Relaxed structures: In4Al4As5Sb3

The amount of Si in In4Al4As5Sb3 was varied, by putting it in place of one Al atom (site 1 of 4) in cells of 32 and 16 atoms. In each cell the atoms and the lattice relaxed.

In4Al4As5Sb3 (Cm), relaxed in PBEsol (VASP):
{"group": "Cm", "cell": {"a": 28.075, "b": 4.278, "c": 7.409, "beta": 94.99}, "sites": [["Al", "2a", 0.0297, 0, 0.3595], ["Al", "2a", 0.1517, 0, 0.713], ["Al", "2a", 0.4051, 0.5, 0.9532], ["Al", "2a", 0.412, 0, 0.4797], ["As", "2a", 0.0005, 0.5, 0.4903], ["As", "2a", 0.1182, 0, 0.3905], ["As", "2a", 0.1292, 0.5, 0.8656], ["As", "2a", 0.2458, 0.5, 0.2553], ["As", "2a", 0.3833, 0.5, 0.6197], ["In", "2a", 0.0353, 0.5, 0.832], ["In", "2a", 0.1514, 0.5, 0.2272], ["In", "2a", 0.2769, 0, 0.1021], ["In", "2a", 0.2883, 0.5, 0.5825], ["Sb", "2a", 0.2465, 0, 0.7392], ["Sb", "2a", 0.3768, 0, 0.1292], ["Sb", "2a", 0.4994, 0.5, 0.0112]]}

In4Al4As5Sb3 (Cm), relaxed in OFR2 (VASP):
{"group": "Cm", "cell": {"a": 28.025, "b": 4.265, "c": 7.395, "beta": 95.02}, "sites": [["Al", "2a", 0.0297, 0, 0.3589], ["Al", "2a", 0.152, 0, 0.7121], ["Al", "2a", 0.4053, 0.5, 0.9544], ["Al", "2a", 0.412, 0, 0.4803], ["As", "2a", 0.0004, 0.5, 0.4899], ["As", "2a", 0.118, 0, 0.3903], ["As", "2a", 0.1292, 0.5, 0.8646], ["As", "2a", 0.2456, 0.5, 0.2554], ["As", "2a", 0.3834, 0.5, 0.6208], ["In", "2a", 0.0353, 0.5, 0.8314], ["In", "2a", 0.1512, 0.5, 0.2264], ["In", "2a", 0.2768, 0, 0.1025], ["In", "2a", 0.2883, 0.5, 0.5824], ["Sb", "2a", 0.2466, 0, 0.7395], ["Sb", "2a", 0.3767, 0, 0.1299], ["Sb", "2a", 0.4995, 0.5, 0.011]]}

Si substituting for Al (site 1 of 4) in In4Al4As5Sb3 (Cm), 12.5% Si, relaxed in r2SCAN (VASP):
32
Lattice="-0.6554 4.3194 7.3827 0.6565 4.3211 -7.3836 -14.0099 -2.1618 0.0086" pbc="T T T"
Sb -13.34 2.16 -7.234
As -6.651 4.314 -5.503
Si -12.794 2.157 -4.671
As -10.378 2.156 -4.511
Al -2.112 2.166 -3.84
In -5.665 4.32 -3.083
As -3.005 4.319 -2.814
Al -9.613 2.156 -2.119
Sb -6.959 2.16 -1.95
In -12.894 0.013 -1.22
In -12.894 4.306 -1.226
As -10.285 -0.008 -1.012
As -10.282 4.325 -1.012
Al -2.629 4.318 -0.351
Al -2.62 0.001 -0.302
Sb -0.022 4.322 0.082
In -6.363 2.165 0.752
In -6.329 6.475 0.771
Sb -3.55 2.168 0.944
Sb -3.527 6.472 0.952
In -9.951 0.006 1.667
In -9.94 4.309 1.668
As -7.296 4.327 1.906
Al -13.401 2.158 2.664
As -10.949 2.16 2.885
Al -2.776 2.152 3.535
As -14.291 0.002 3.6
As -14.285 4.313 3.607
In -6.286 4.322 4.327
As -3.612 4.32 4.601
Al -10.217 2.16 5.255
Sb -7.575 2.161 5.462

Si substituting for Al (site 1 of 4) in In4Al4As5Sb3 (Cm), 12.5% Si, relaxed in PBEsol (VASP):
32
Lattice="-0.6522 4.3129 7.3605 0.6525 4.3131 -7.3606 -13.9592 -2.157 0.0059" pbc="T T T"
Sb -13.292 2.156 -7.223
As -6.631 4.306 -5.487
Si -12.751 2.155 -4.665
As -10.338 2.154 -4.504
Al -2.106 2.166 -3.833
In -5.645 4.313 -3.075
As -3.001 4.312 -2.814
Al -9.578 2.153 -2.111
Sb -6.928 2.155 -1.951
In -12.844 0.017 -1.215
In -12.842 4.296 -1.22
As -10.24 -0.007 -0.999
As -10.235 4.319 -0.999
Al -2.632 4.311 -0.354
Al -2.616 0.002 -0.302
Sb -0.028 4.314 0.08
In -6.351 2.163 0.747
In -6.313 6.462 0.768
Sb -3.548 2.165 0.939
Sb -3.522 6.461 0.948
In -9.917 0.007 1.668
In -9.906 4.304 1.67
As -7.27 4.319 1.909
Al -13.362 2.156 2.655
As -10.91 2.158 2.871
Al -2.768 2.146 3.519
As -14.233 -0.008 3.589
As -14.226 4.32 3.595
In -6.249 4.316 4.318
As -3.59 4.314 4.58
Al -10.177 2.159 5.241
Sb -7.538 2.16 5.441

Si substituting for Al (site 1 of 4) in In4Al4As5Sb3 (Cm), 12.5% Si, relaxed in OFR2 (VASP):
32
Lattice="-0.6512 4.3026 7.3417 0.6518 4.3034 -7.3421 -13.9309 -2.1526 0.0069" pbc="T T T"
Sb -13.263 2.151 -7.2
As -6.616 4.299 -5.471
Si -12.726 2.15 -4.647
As -10.315 2.15 -4.492
Al -2.104 2.152 -3.818
In -5.629 4.298 -3.064
As -2.99 4.298 -2.8
Al -9.559 2.151 -2.106
Sb -6.917 2.148 -1.944
In -12.819 0.011 -1.215
In -12.819 4.289 -1.219
As -10.222 -0.006 -1.001
As -10.219 4.312 -1.001
Al -2.607 0.001 -0.293
Al -2.618 4.299 -0.345
Sb -0.02 4.303 0.075
In -6.334 2.158 0.746
In -6.298 6.454 0.763
Sb -3.539 2.16 0.942
Sb -3.514 6.444 0.949
In -9.897 0.007 1.66
In -9.886 4.296 1.661
As -7.257 4.313 1.894
Al -13.332 2.15 2.643
As -10.886 2.154 2.863
Al -2.766 2.142 3.518
As -14.209 0.002 3.58
As -14.201 4.298 3.585
In -6.245 4.305 4.3
As -3.592 4.301 4.577
Al -10.153 2.154 5.226
Sb -7.523 2.152 5.424

Si substituting for Al (site 1 of 4) in In4Al4As5Sb3 (Cm), 25% Si, relaxed in r2SCAN (VASP):
16
Lattice="0 4.4258 0 -0.5933 0 7.2692 13.823 -2.2129 0.0943" pbc="T T T"
Sb 0.026 0 0.141
In 7.52 0 0.814
Sb 10.328 0 0.992
In 3.96 2.213 1.683
As 6.607 2.213 1.911
Si 0.511 0 2.722
As 2.933 0 2.836
Al 11.176 0 3.548
As -0.153 2.213 3.474
In 7.667 2.213 4.307
As 10.331 2.213 4.566
Al 3.741 0 5.199
Sb 6.389 0 5.374
In 0.484 2.213 6.064
As 3.092 2.213 6.28
Al 10.639 2.213 7.037

Si substituting for Al (site 1 of 4) in In4Al4As5Sb3 (Cm), 25% Si, relaxed in PBEsol (VASP):
16
Lattice="0 4.4196 0 -0.5874 0 7.2407 13.7641 -2.2098 0.1005" pbc="T T T"
Sb 0.023 0 0.132
In 7.474 0 0.81
Sb 10.273 0 0.992
In 3.94 2.21 1.691
As 6.577 2.21 1.912
Si 0.506 0 2.701
As 2.922 0 2.823
Al 11.126 0 3.54
As -0.143 2.21 3.464
In 7.649 2.21 4.295
As 10.297 2.21 4.545
Al 3.726 0 5.186
Sb 6.372 0 5.345
In 0.494 2.21 6.047
As 3.096 2.21 6.27
Al 10.583 2.21 7.016

Si substituting for Al (site 1 of 4) in In4Al4As5Sb3 (Cm), 25% Si, relaxed in OFR2 (VASP):
16
Lattice="0 4.4082 0 -0.5868 0 7.2253 13.7408 -2.2041 0.0995" pbc="T T T"
Sb 0.025 0 0.135
In 7.469 0 0.811
Sb 10.259 0 0.992
In 3.938 2.204 1.675
As 6.568 2.204 1.905
Si 0.51 0 2.7
As 2.923 0 2.812
Al 11.105 0 3.534
As -0.148 2.204 3.457
In 7.628 2.204 4.288
As 10.272 2.204 4.541
Al 3.722 0 5.168
Sb 6.358 0 5.341
In 0.487 2.204 6.033
As 3.083 2.204 6.246
Al 10.57 2.204 7.004
